Relaxed structures: La4N2O3

One point defect at a time was put into La4N2O3: O vacancy (6-fold site); La vacancy (6-fold site); O interstitial. The perfect cell has 45 atoms. Its lattice was held, and the atoms relaxed.

A neutral O vacancy (6-fold site) in La4N2O3 (C2/m), 45-atom cell, spin-polarized, relaxed in r2SCAN:
{"group": "C2/m", "cell": {"a": 12.208, "b": 18.482, "c": 9.39, "beta": 124.71}, "sites": [["La", "4i", 0.0847, 0.5, 0.8904], ["La", "4i", 0.238, 0.5, 0.6578], ["La", "8j", 0.0801, 0.1024, 0.8737], ["La", "8j", 0.0807, 0.3008, 0.8845], ["La", "8j", 0.2491, 0.4004, 0.338], ["La", "8j", 0.2495, 0.2004, 0.3332], ["N", "4i", 0.1355, 0.5, 0.3549], ["N", "8j", 0.1395, 0.2999, 0.3591], ["N", "8j", 0.1423, 0.0984, 0.3563], ["O", "4g", 0, 0.2013, 0], ["O", "4g", 0, 0.3997, 0], ["O", "4i", 0.1865, 0, 0.8239], ["O", "8j", 0.189, 0.2017, 0.828], ["O", "8j", 0.1896, 0.4001, 0.8344]]}

A neutral O vacancy (6-fold site) in La4N2O3 (C2/m), 45-atom cell, spin-polarized, relaxed in PBEsol:
{"group": "C2/m", "cell": {"a": 12.124, "b": 18.331, "c": 9.294, "beta": 124.96}, "sites": [["La", "4i", 0.0848, 0.5, 0.8918], ["La", "4i", 0.2359, 0.5, 0.6569], ["La", "8j", 0.0805, 0.301, 0.8856], ["La", "8j", 0.0812, 0.1029, 0.8756], ["La", "8j", 0.2492, 0.0995, 0.6615], ["La", "8j", 0.2495, 0.2996, 0.6673], ["N", "4i", 0.1372, 0.5, 0.3554], ["N", "8j", 0.1415, 0.3001, 0.3593], ["N", "8j", 0.1437, 0.098, 0.355], ["O", "4g", 0, 0.2011, 0], ["O", "4g", 0, 0.3997, 0], ["O", "4i", 0.1862, 0, 0.8251], ["O", "8j", 0.1881, 0.2013, 0.8284], ["O", "8j", 0.1904, 0.4001, 0.8356]]}

A neutral La vacancy (6-fold site) in La4N2O3 (C2/m), 45-atom cell, spin-polarized, relaxed in r2SCAN:
44
Lattice="5.3658 0 -7.7061 -6.8421 0 -7.7361 6.1039 9.2412 0.015" pbc="T T T"
La 3.013 7.342 -14.508
O 1.383 5.542 -14.096
La -0.063 0 -12.892
La -0.269 3.711 -12.914
N -1.663 1.801 -12.689
N 4.441 7.44 -12.674
N -0.424 0 -10.499
N -0.525 3.712 -10.51
N 5.579 5.529 -10.495
La -1.963 1.79 -10.37
La 4.141 7.452 -10.355
La 4.087 3.785 -10.238
O -3.787 0 -9.376
O 2.564 5.621 -9.071
O 2.536 1.804 -8.995
O 8.64 7.437 -8.98
La 0.907 3.718 -8.64
La 7.011 5.523 -8.625
La 0.942 7.435 -8.628
La 0.715 0 -8.437
O 5.305 3.747 -7.709
O -0.799 5.494 -7.724
O -0.46 2.051 -7.641
O 5.644 7.19 -7.626
La 3.751 1.899 -6.787
La -2.348 3.486 -6.845
La 3.756 5.755 -6.83
O -4.256 2.081 -6.468
O 1.848 7.161 -6.453
O 2.121 3.699 -6.375
O 2.098 0 -6.343
La 0.53 1.9 -5.195
La 0.47 5.53 -5.192
La 6.634 7.341 -5.181
N -1.02 3.597 -4.901
N 5.084 5.645 -4.886
N -0.86 0 -4.731
N 0.229 1.851 -2.748
N 6.333 7.39 -2.733
La 4.825 5.457 -2.517
La -1.349 0 -2.341
O 3.303 3.62 -1.35
La 1.68 1.806 -0.907
O -0.046 0 -0.142

A neutral La vacancy (6-fold site) in La4N2O3 (C2/m), 45-atom cell, spin-polarized, relaxed in PBEsol:
44
Lattice="5.3364 0 -7.6096 -6.7874 0 -7.6272 6.0619 9.1656 0.0088" pbc="T T T"
La 3.008 7.283 -14.325
O 1.404 5.485 -13.926
La -0.249 3.683 -12.76
La -0.032 0 -12.747
N -1.621 1.788 -12.506
N 4.441 7.377 -12.497
N -0.412 0 -10.368
N -0.527 3.698 -10.376
N 5.535 5.468 -10.367
La -1.93 1.781 -10.201
La 4.132 7.385 -10.192
La 4.048 3.714 -10.11
O -3.757 0 -9.278
O 2.504 1.807 -8.857
O 2.551 5.584 -8.949
O 8.566 7.358 -8.848
La 0.906 3.695 -8.514
La 6.968 5.471 -8.505
La 0.934 7.378 -8.528
La 0.744 0 -8.321
O -0.471 2.026 -7.576
O 5.285 3.702 -7.608
O -0.777 5.463 -7.617
O 5.591 7.14 -7.567
La -2.335 3.454 -6.762
La 3.727 5.711 -6.753
La 3.733 1.882 -6.706
O -4.211 2.065 -6.352
O 2.122 0 -6.269
O 2.129 3.681 -6.307
O 1.851 7.101 -6.343
La 0.541 1.874 -5.097
La 0.477 5.483 -5.141
La 6.603 7.291 -5.089
N -0.998 3.589 -4.848
N 5.064 5.576 -4.839
N -0.776 0 -4.626
N 0.152 1.822 -2.736
N 6.213 7.344 -2.727
La 4.774 5.451 -2.492
La -1.322 0 -2.339
O 3.276 3.582 -1.33
La 1.66 1.787 -0.91
O -0.007 0 -0.095

A neutral La vacancy (6-fold site) in La4N2O3 (C2/m), 45-atom cell, spin-polarized, relaxed in HSE06:
44
Lattice="5.3554 0 -7.6978 -6.8312 0 -7.7294 6.0933 9.2141 0.0158" pbc="T T T"
La 2.999 7.323 -14.499
O 1.395 5.539 -14.09
La -0.081 0 -12.863
La -0.277 3.699 -12.889
N -1.663 1.792 -12.685
N 4.43 7.422 -12.669
N -0.442 0 -10.487
N -0.526 3.677 -10.497
N 5.567 5.537 -10.481
La -1.971 1.782 -10.38
La 4.122 7.432 -10.364
La 4.096 3.798 -10.22
O -3.799 0 -9.346
O 2.554 5.594 -9.068
O 2.533 1.782 -9.005
O 8.626 7.432 -8.989
La 0.902 3.697 -8.634
La 6.995 5.517 -8.618
La 0.948 7.41 -8.597
La 0.708 0 -8.436
O 5.29 3.745 -7.71
O -0.803 5.469 -7.726
O -0.443 2.046 -7.604
O 5.65 7.168 -7.588
La 3.737 1.891 -6.785
La -2.343 3.491 -6.826
La 3.75 5.723 -6.81
O -4.244 2.096 -6.47
O 1.85 7.118 -6.455
O 2.132 3.676 -6.376
O 2.104 0 -6.348
La 0.498 1.892 -5.206
La 0.46 5.515 -5.175
La 6.591 7.323 -5.19
N -1.02 3.593 -4.88
N 5.073 5.621 -4.864
N -0.888 0 -4.732
N 0.267 1.869 -2.734
N 6.361 7.345 -2.718
La 4.834 5.416 -2.506
La -1.353 0 -2.354
O 3.292 3.62 -1.354
La 1.686 1.804 -0.883
O -0.042 0 -0.167

A neutral O interstitial in La4N2O3 (C2/m), 45-atom cell, relaxed in r2SCAN:
46
Lattice="5.3658 0 -7.7061 -6.8421 0 -7.7361 6.1039 9.2412 0.015" pbc="T T T"
La 2.967 7.377 -14.537
O 1.357 5.547 -14.128
La -0.276 3.675 -12.834
La 5.853 9.213 -12.805
N -1.73 1.815 -12.708
N 4.356 7.399 -12.666
N -0.592 0 -10.481
N -0.632 3.632 -10.47
N 5.523 5.547 -10.46
La -2.115 1.8 -10.366
La 4.027 3.715 -10.299
La 4.056 7.388 -10.288
O 2.439 5.499 -9.057
O 2.424 1.838 -9.032
O 8.56 7.413 -9.048
O 2.519 9.158 -8.931
La 0.801 3.674 -8.627
La 6.911 5.535 -8.591
La 0.842 7.374 -8.624
La 6.942 9.234 -8.614
O 5.317 3.71 -7.666
O -0.776 5.514 -7.675
O 5.326 7.368 -7.693
O -0.731 1.829 -7.609
La 3.695 1.83 -6.828
La -2.394 3.693 -6.827
La 3.702 5.512 -6.806
La 3.715 9.193 -6.789
O -4.006 1.826 -6.411
O 2.071 3.653 -6.4
O 2.086 7.343 -6.384
O 8.194 9.229 -6.413
La 0.432 1.834 -5.187
La 0.445 5.534 -5.134
La 6.585 7.368 -5.084
N -1.058 3.719 -4.947
N 5.096 5.514 -4.948
N 5.095 9.205 -4.895
O 1.118 0.949 -2.946
N 0.125 1.989 -2.747
N 6.269 7.254 -2.731
La 4.755 5.499 -2.597
La 4.883 9.167 -2.531
O 3.132 3.655 -1.283
La 1.607 1.834 -0.794
O 6.039 9.214 -0.045

A neutral O interstitial in La4N2O3 (C2/m), 45-atom cell, relaxed in PBEsol:
46
Lattice="5.3364 0 -7.6096 -6.7874 0 -7.6272 6.0619 9.1656 0.0088" pbc="T T T"
La 2.963 7.317 -14.356
O 1.371 5.5 -13.946
La -0.251 3.646 -12.666
La 5.837 9.137 -12.642
N -1.685 1.799 -12.54
N 4.359 7.338 -12.501
N -0.597 0.001 -10.341
N -0.638 3.604 -10.332
N 5.478 5.502 -10.328
La -2.101 1.786 -10.224
La 4.006 3.68 -10.163
La 4.026 7.326 -10.154
O 2.404 1.823 -8.912
O 2.423 5.456 -8.937
O 8.502 7.355 -8.935
O 2.498 9.087 -8.819
La 0.806 3.647 -8.508
La 6.873 5.49 -8.477
La 0.842 7.317 -8.503
La 6.9 9.158 -8.498
O 5.289 3.685 -7.567
O -0.762 5.472 -7.572
O 5.298 7.307 -7.596
O -0.717 1.814 -7.506
La 3.679 1.815 -6.753
La -2.367 3.664 -6.746
La 3.685 5.468 -6.732
La 3.698 9.12 -6.711
O -3.955 1.814 -6.317
O 2.073 3.621 -6.326
O 2.088 7.285 -6.308
O 8.154 9.156 -6.34
La 0.443 1.819 -5.126
La 0.46 5.49 -5.07
La 6.552 7.306 -5.03
N -1.021 3.688 -4.883
N 5.082 5.469 -4.887
N 5.081 9.13 -4.839
O 1.091 0.932 -2.895
N 0.116 1.967 -2.708
N 6.212 7.195 -2.704
La 4.714 5.453 -2.566
La 4.84 9.089 -2.498
O 3.101 3.624 -1.265
La 1.591 1.821 -0.767
O 5.991 9.133 -0.048

A neutral O interstitial in La4N2O3 (C2/m), 45-atom cell, relaxed in HSE06:
46
Lattice="5.3554 0 -7.6978 -6.8312 0 -7.7294 6.0933 9.2141 0.0158" pbc="T T T"
La 2.958 7.355 -14.521
O 1.365 5.532 -14.116
La -0.293 3.663 -12.823
La 5.828 9.185 -12.789
N -1.732 1.808 -12.691
N 4.345 7.378 -12.65
N -0.586 0 -10.474
N -0.624 3.621 -10.464
N 5.511 5.529 -10.451
La -2.093 1.797 -10.361
La 4.025 3.705 -10.296
La 4.061 7.369 -10.28
O 2.404 1.834 -9.017
O 2.421 5.481 -9.044
O 8.534 7.391 -9.038
O 2.503 9.125 -8.921
La 0.801 3.661 -8.616
La 6.897 5.517 -8.584
La 0.842 7.349 -8.616
La 6.934 9.206 -8.605
O -0.778 5.495 -7.668
O 5.316 7.346 -7.684
O -0.728 1.824 -7.595
O 5.312 3.699 -7.647
La 3.685 1.824 -6.817
La -2.394 3.683 -6.82
La 3.694 5.494 -6.794
La 3.706 9.164 -6.782
O -3.992 1.818 -6.417
O 2.082 3.641 -6.391
O 2.094 7.321 -6.376
O 8.194 9.199 -6.411
La 0.414 1.829 -5.176
La 0.429 5.518 -5.123
La 6.558 7.345 -5.075
N -1.063 3.709 -4.941
N 5.083 5.497 -4.937
N 5.082 9.178 -4.888
O 1.105 0.964 -2.949
N 0.12 1.987 -2.743
N 6.263 7.237 -2.73
La 4.765 5.482 -2.595
La 4.888 9.141 -2.529
O 3.116 3.648 -1.283
La 1.608 1.827 -0.802
O 6.029 9.189 -0.05
